PtSiP2 (P-4m2)

PtSiP2 was modelled from NiSiP2 (P-4m2) by replacing Ni by Pt.

r2SCAN: meta-GGA DFT (our DFT code), gave the structure
PBEsol: plane-wave DFT (our DFT code), relaxed for itself

Computing times, on virtual CPUs of a shared AMD EPYC server
Method | k-points | One run
r2SCAN (our DFT code) | 10×10×6 | 29 s on 1 CPU
PBEsol (our DFT code) | 10×10×6 | 24 s on 1 CPU
r2SCAN-L (VASP) | 10×10×6 | not given
revTPSS (VASP) | 10×10×6 | not given
HSE06 (our DFT code) | 8×8×5 | 46 s on 2 CPUs
HISS (our DFT code) | 8×8×5 | 46 s on 2 CPUs
RPA@r2SCAN (VASP) | n/a | not given
One run is the wall time to compute the 4-atom cell from scratch, at fixed geometry with those k-points, plus any analysis of its bands, orbitals and charges, which differs between methods. The RPA's time for a cell covers about twenty starts of its program, on the primitive cell and several k-meshes, which count as one run.

The formation energy's elemental references include orthorhombic P. The plasma energy is the unscreened one, from the bands' slopes on the Fermi surface, which was sampled on a fine grid of its own, and not on the k-mesh. It is not the plasmon's energy, which is shifted by transitions between bands. Among metals that have been measured, Drude fits to optical data mostly come within 10% of such values for simple and noble metals. They are up to about 40% lower for transition metals and their compounds, and lower still for strongly correlated ones. The mean over directions is a root mean square. Spin-orbit coupling can matter with Pt: in tests on metals with 5d elements, it lowered the plasma energy by 5% typically and 17% at most. The product ρλ of resistivity and mean free path follows from the Fermi surface alone, which was sampled on a fine grid of its own, and not on the k-mesh. It assumes one mean free path λ for all electrons, and gives neither ρ nor λ by itself. The smaller it is, the less resistivity a thin film's or wire's surfaces add. As a guide to real films it is rough: among metals that have been measured, fits to resistivity against thickness match it for some, and are larger for most, at times tenfold. The mean over directions is a harmonic one, and can be far from the value in any one direction: here the values in the basal plane and along c differ by a factor of up to 1.6. Spin-orbit coupling can matter with Pt: in tests on W and Pt, it raised ρλ by 10 to 25%.

Property | Method and value
Formation energy (eV/atom) | r2SCAN gives −0.378, PBEsol gives −0.348
Volume per atom (Å³) | r2SCAN gives 18.26, PBEsol gives 18.07
Drude plasma energy (mean over directions), in eV | r2SCAN gives 4.11, PBEsol gives 4.08
Resistivity times mean free path, ρλ (mean over directions), in 10⁻¹⁶ Ω m² | r2SCAN gives 20.1, PBEsol gives 20.0

It has no band gap in r2SCAN, and the states at the Fermi level are mainly P p and Pt d. It has none in HSE06 or HISS either.

At 0 K, PBEsol finds no imaginary vibration at the zone centre, though the machine-learned potential PET-OMat-S finds it unstable, with imaginary vibration in a supercell of 32 atoms (down to 33i cm⁻¹). The RPA's numerical error is about 5 meV per atom in a crystal with a clear gap and 15 in one without, or at times three times that, so it doesn't resolve smaller differences. In RPA@r2SCAN (VASP), at the r2SCAN geometry, this crystal's formation energy from the elements is −0.268 eV/atom.

The crystal is tetragonal (P-4m2). Its primitive cell in POSCAR format:
PtSiP2
1.0
3.5593 0 0
0 3.5593 0
0 0 5.7638
Si P Pt
1 2 1
Direct
0.5 0.5 0.5
0 0.5 0.2561
0.5 0 0.7439
0 0 0